Relaxed structures: Y2O3

In Y2O3, every Y atom was replaced by La, Gd or Lu. Each began in the structure of Y2O3, and the atoms and the lattice relaxed within its symmetry.

Y2O3 (P-3m1), relaxed in LDA (VASP):
{"group": "P-3m1", "cell": {"a": 3.613, "c": 5.707}, "sites": [["O", "1a", 0, 0, 0], ["O", "2d", "1/3", "2/3", 0.6467], ["Y", "2d", "1/3", "2/3", 0.2478]]}

Lu2O3 (P-3m1), relaxed in LDA (VASP):
{"group": "P-3m1", "cell": {"a": 3.503, "c": 5.566}, "sites": [["Lu", "2d", "1/3", "2/3", 0.2485], ["O", "1a", 0, 0, 0], ["O", "2d", "1/3", "2/3", 0.6462]]}

Gd2O3 (P-3m1), held on the lattice of Y2O3, spin-polarized, relaxed in LDA (VASP):
{"group": "P-3m1", "cell": {"a": 3.613, "c": 5.707}, "sites": [["Gd", "2d", "1/3", "2/3", 0.244], ["O", "1a", 0, 0, 0], ["O", "2d", "1/3", "2/3", 0.6446]]}
